Computed properties of MoRuGe (P-6m2)

This crystal was derived from NbRuGe (P-6m2) by replacing Nb by Mo.

How was it computed?
Our DFT code relaxed the cell in r2SCAN, with our DFT code's soft PAW datasets, plane waves to 500 eV, Gaussian smearing of 0.1 eV. A copy was also relaxed with the hybrid HSE06 (our DFT code).

Computing times, on virtual CPUs of a shared AMD EPYC server
Method | k-points | One run
r2SCAN (our DFT code) | 10×10×13 | 28 s on 1 CPU
SCAN (GPAW) | 10×10×13 | not given
HSE06 (our DFT code) | 8×8×11 | 47 s on 2 CPUs
HSE12s (our DFT code) | 8×8×11 | 48 s on 2 CPUs
RPA@r2SCAN (VASP) | n/a | not given
One run is the wall time to compute the 3-atom cell from scratch, at fixed geometry with those k-points, plus any analysis of its bands, orbitals and charges, which differs between methods. The RPA's time for a cell covers about twenty starts of its program, on the primitive cell and several k-meshes, which count as one run.

The plasma energy is the unscreened one, from the bands' slopes on the Fermi surface, which was sampled on a fine grid of its own, and not on the k-mesh. It is not the plasmon's energy, which is shifted by transitions between bands. Among metals that have been measured, Drude fits to optical data mostly come within 10% of such values for simple and noble metals. They are up to about 40% lower for transition metals and their compounds, and lower still for strongly correlated ones. The mean over directions is a root mean square. The resistivity is only the part that phonons cause in a perfect, ordered crystal, by the Boltzmann equation with harmonic phonons and no thermal expansion. In tests, half of 74 compounds measured 1.1 to 2 times r2SCAN's value, or 1.2 to 2.1 times PBEsol's, in part from their defects. A quarter measured more, carbides often several times as much, and a few about a third less than was computed. The mean over directions is the inverse of the mean conductivity, and is near a polycrystal's value. HSE06 tends to make a metal's bands too wide and its moments too large, so a GGA is often nearer to measurement.

Where are the atoms?
The crystal is hexagonal (P-6m2). Its primitive cell in extended XYZ format, in Å:
3
Lattice="4.2292 0 0 -2.1146 3.6626 0 0 0 2.8058" pbc="T T T"
Ge 2.115 1.221 1.403
Mo 0 0 0
Ru 0 2.442 1.403

What does the calculation predict?
Method | Formation energy (eV/atom) | Volume per atom (Å³) | Resistivity from phonons at 300 K (mean over directions), in μΩ cm | Drude plasma energy (mean over directions), in eV
r2SCAN | −0.133 | 14.49 | 14.4 | 4.85
HSE06 | −0.194 | 14.26 | n/a | n/a

It has no band gap in r2SCAN, and the states at the Fermi level are mainly Mo d and Ru d. It has none in HSE06 or HSE12s either.

What is known of its stability?
At 0 K, r2SCAN finds no imaginary vibration in a supercell of 192 atoms. The RPA's numerical error is about 5 meV per atom in a crystal with a clear gap and 15 in one without, or at times three times that, so it doesn't resolve smaller differences. In RPA@r2SCAN (VASP), at the r2SCAN geometry, this crystal's formation energy from the elements is −0.163 eV/atom.